Relaxed structures: Cu3Ge

Films of Cu3Ge were cut with (0001), (10-10) or (10-11) faces. Each has the bulk's composition, and bare surfaces. The in-plane lattice was held at the bulk's, and all atoms relaxed.

Cu3Ge (P63/mmc), relaxed in r2SCAN+rVV10:
{"group": "P6_3/mmc", "cell": {"a": 5.215, "c": 4.152}, "sites": [["Cu", "6h", 0.1647, 0.3293, 0.75], ["Ge", "2c", "1/3", "2/3", 0.25]]}

The (0001) surface of Cu3Ge (P63/mmc), 12.5 Å film, relaxed in r2SCAN:
24
Lattice="5.238 0 0 -2.619 4.5362 0 0 0 23.3751" pbc="T T F"
Ge 2.619 1.512 6.355
Cu 0 1.495 6.475
Cu -1.324 3.789 6.475
Cu 1.324 3.789 6.475
Ge 0 3.024 8.498
Cu 1.309 0.756 8.557
Cu 3.928 0.756 8.557
Cu 2.619 3.024 8.557
Cu 0 1.489 10.631
Cu -1.329 3.792 10.631
Cu 1.329 3.792 10.631
Ge 2.619 1.512 10.68
Cu 1.29 0.745 12.744
Cu 3.948 0.745 12.744
Ge 0 3.024 12.695
Cu 2.619 3.047 12.744
Cu 0 1.512 14.818
Cu -1.309 3.78 14.818
Cu 1.309 3.78 14.818
Ge 2.619 1.512 14.877
Cu 1.295 0.747 16.9
Cu 3.943 0.747 16.9
Cu 2.619 3.041 16.9
Ge 0 3.024 17.02

The (0001) surface of Cu3Ge (P63/mmc), 12.5 Å film, relaxed in PBEsol:
24
Lattice="5.2123 0 0 -2.6061 4.514 0 0 0 23.3751" pbc="T T F"
Ge 2.606 1.505 6.377
Cu 0 1.49 6.482
Cu -1.316 3.769 6.482
Cu 1.316 3.769 6.482
Ge 0 3.009 8.508
Cu 1.301 0.751 8.564
Cu 3.911 0.751 8.564
Cu 2.606 3.012 8.564
Cu 0 1.483 10.635
Cu -1.322 3.772 10.635
Cu 1.322 3.772 10.635
Ge 2.606 1.505 10.676
Cu 1.284 0.741 12.74
Cu 3.928 0.741 12.74
Ge 0 3.009 12.699
Cu 2.606 3.031 12.74
Cu 0 1.502 14.811
Cu -1.305 3.763 14.811
Cu 1.305 3.763 14.811
Ge 2.606 1.505 14.867
Cu 1.291 0.745 16.893
Cu 3.922 0.745 16.893
Cu 2.606 3.024 16.893
Ge 0 3.009 16.998

The (0001) surface of Cu3Ge (P63/mmc), 12.5 Å film, relaxed in r2SCAN+rVV10:
24
Lattice="5.2155 0 0 -2.6077 4.5167 0 0 0 23.3751" pbc="T T F"
Ge 2.608 1.506 6.367
Cu 0 1.489 6.488
Cu -1.318 3.772 6.488
Cu 1.318 3.772 6.488
Ge 0 3.011 8.511
Cu 1.303 0.753 8.567
Cu 3.912 0.753 8.567
Cu 2.608 3.012 8.567
Cu 0 1.484 10.635
Cu -1.323 3.775 10.635
Cu 1.323 3.775 10.635
Ge 2.608 1.506 10.682
Cu 1.285 0.742 12.74
Cu 3.931 0.742 12.74
Ge 0 3.011 12.693
Cu 2.608 3.033 12.74
Cu 0 1.505 14.808
Cu -1.304 3.764 14.808
Cu 1.304 3.764 14.808
Ge 2.608 1.506 14.864
Cu 1.29 0.745 16.887
Cu 3.926 0.745 16.887
Cu 2.608 3.028 16.887
Ge 0 3.011 17.008

The (10-10) surface of Cu3Ge (P63/mmc), 13.6 Å film, relaxed in r2SCAN:
24
Lattice="4.1675 0 0 0 5.238 0 0 0 25.0478" pbc="T T F"
Ge 1.042 0 6.441
Cu 1.042 2.619 6.647
Cu 3.126 1.303 7.197
Cu 3.126 3.935 7.197
Cu 1.042 1.291 8.749
Cu 1.042 3.947 8.749
Cu 3.126 2.619 9.45
Ge 3.126 0 9.46
Ge 1.042 2.619 10.985
Cu 1.042 0 11.113
Cu 3.126 1.309 11.753
Cu 3.126 3.929 11.753
Cu 1.042 1.309 13.295
Cu 1.042 3.929 13.295
Cu 3.126 0 13.935
Ge 3.126 2.619 14.063
Ge 1.042 0 15.588
Cu 1.042 2.619 15.598
Cu 3.126 1.291 16.299
Cu 3.126 3.947 16.299
Cu 1.042 1.303 17.851
Cu 1.042 3.935 17.851
Cu 3.126 2.619 18.4
Ge 3.126 0 18.607

The (10-10) surface of Cu3Ge (P63/mmc), 13.6 Å film, relaxed in PBEsol:
24
Lattice="4.1563 0 0 0 5.2123 0 0 0 25.0478" pbc="T T F"
Ge 1.039 0 6.473
Cu 1.039 2.606 6.668
Cu 3.117 1.303 7.217
Cu 3.117 3.909 7.217
Cu 1.039 1.288 8.77
Cu 1.039 3.924 8.77
Ge 3.117 0 9.47
Cu 3.117 2.606 9.469
Ge 1.039 2.606 10.994
Cu 1.039 0 11.113
Cu 3.117 1.302 11.758
Cu 3.117 3.911 11.758
Cu 1.039 1.302 13.29
Cu 1.039 3.911 13.29
Cu 3.117 0 13.935
Ge 3.117 2.606 14.054
Ge 1.039 0 15.578
Cu 1.039 2.606 15.579
Cu 3.117 1.288 16.278
Cu 3.117 3.924 16.278
Cu 1.039 1.303 17.831
Cu 1.039 3.909 17.831
Cu 3.117 2.606 18.38
Ge 3.117 0 18.575

The (10-10) surface of Cu3Ge (P63/mmc), 13.6 Å film, relaxed in r2SCAN+rVV10:
24
Lattice="4.1519 0 0 0 5.2155 0 0 0 25.0478" pbc="T T F"
Ge 1.038 0 6.459
Cu 1.038 2.608 6.662
Cu 3.114 1.299 7.221
Cu 3.114 3.916 7.221
Cu 1.038 1.287 8.765
Cu 1.038 3.928 8.765
Ge 3.114 0 9.473
Cu 3.114 2.608 9.468
Ge 1.038 2.608 10.994
Cu 1.038 0 11.114
Cu 3.114 1.302 11.757
Cu 3.114 3.913 11.757
Cu 1.038 1.302 13.29
Cu 1.038 3.913 13.29
Cu 3.114 0 13.934
Ge 3.114 2.608 14.054
Ge 1.038 0 15.574
Cu 1.038 2.608 15.58
Cu 3.114 1.287 16.283
Cu 3.114 3.928 16.283
Cu 1.038 1.299 17.827
Cu 1.038 3.916 17.827
Cu 3.114 2.608 18.385
Ge 3.114 0 18.588

The (10-11) surface of Cu3Ge (P63/mmc), 12.2 Å film, relaxed in r2SCAN:
32
Lattice="5.238 0 0 -2.619 6.16 0 0 0 24.7042" pbc="T T F"
Cu 1.288 1.207 6.722
Cu 3.95 1.207 6.722
Ge 2.619 3.194 7.337
Cu 0 3.107 7.595
Ge 0 5.625 7.841
Cu 2.619 5.618 7.935
Cu 1.316 1.486 9.137
Cu 3.922 1.486 9.137
Cu -1.315 4.035 9.508
Cu 1.315 4.035 9.508
Cu 0 5.938 10.545
Ge 2.619 6.014 10.549
Cu 0 2.444 11.07
Ge 2.619 2.427 11.085
Cu -1.293 4.385 12.115
Cu 1.293 4.385 12.115
Cu 1.326 0.731 12.589
Cu 3.912 0.731 12.589
Ge 0 2.689 13.62
Cu 2.619 2.672 13.634
Cu 0 5.338 14.159
Ge 2.619 5.262 14.156
Cu 1.304 1.081 15.196
Cu 3.934 1.081 15.196
Cu -1.303 3.63 15.567
Cu 1.303 3.63 15.567
Cu 2.619 5.658 16.769
Ge 0 5.651 16.863
Cu 2.619 2.009 17.11
Ge 0 1.922 17.368
Cu -1.331 3.909 17.982
Cu 1.331 3.909 17.982

The (10-11) surface of Cu3Ge (P63/mmc), 12.2 Å film, relaxed in PBEsol:
32
Lattice="5.2123 0 0 -2.6061 6.136 0 0 0 24.7042" pbc="T T F"
Cu 1.286 1.201 6.733
Cu 3.926 1.201 6.733
Ge 2.606 3.193 7.353
Cu 0 3.084 7.615
Ge 0 5.588 7.841
Cu 2.606 5.608 7.963
Cu 1.31 1.477 9.147
Cu 3.903 1.477 9.147
Cu -1.307 4.015 9.521
Cu 1.307 4.015 9.521
Cu 0 5.915 10.551
Ge 2.606 5.985 10.556
Cu 0 2.432 11.077
Ge 2.606 2.415 11.089
Cu -1.286 4.368 12.115
Cu 1.286 4.368 12.115
Cu 1.32 0.729 12.589
Cu 3.892 0.729 12.589
Ge 0 2.681 13.616
Cu 2.606 2.664 13.627
Ge 2.606 5.247 14.148
Cu 0 5.317 14.153
Cu 1.299 1.081 15.184
Cu 3.913 1.081 15.184
Cu -1.296 3.619 15.557
Cu 1.296 3.619 15.557
Cu 2.606 5.624 16.741
Ge 0 5.645 16.863
Cu 2.606 2.012 17.089
Ge 0 1.904 17.351
Cu -1.32 3.895 17.971
Cu 1.32 3.895 17.971

The (10-11) surface of Cu3Ge (P63/mmc), 12.2 Å film, relaxed in r2SCAN+rVV10:
32
Lattice="5.2155 0 0 -2.6077 6.1351 0 0 0 24.7042" pbc="T T F"
Cu 1.283 1.203 6.732
Cu 3.932 1.203 6.732
Ge 2.608 3.189 7.347
Cu 0 3.099 7.606
Ge 0 5.605 7.859
Cu 2.608 5.601 7.957
Cu 1.309 1.481 9.144
Cu 3.906 1.481 9.144
Cu -1.309 4.017 9.52
Cu 1.309 4.017 9.52
Cu 0 5.917 10.553
Ge 2.608 5.989 10.556
Cu 0 2.432 11.076
Ge 2.608 2.415 11.088
Cu -1.287 4.367 12.115
Cu 1.287 4.367 12.115
Cu 1.321 0.729 12.589
Cu 3.895 0.729 12.589
Ge 0 2.681 13.616
Cu 2.608 2.663 13.629
Ge 2.608 5.242 14.149
Cu 0 5.314 14.151
Cu 1.299 1.078 15.184
Cu 3.917 1.078 15.184
Cu -1.298 3.615 15.56
Cu 1.298 3.615 15.56
Cu 2.608 5.63 16.747
Ge 0 5.626 16.846
Cu 2.608 1.996 17.098
Ge 0 1.907 17.357
Cu -1.325 3.893 17.972
Cu 1.325 3.893 17.972
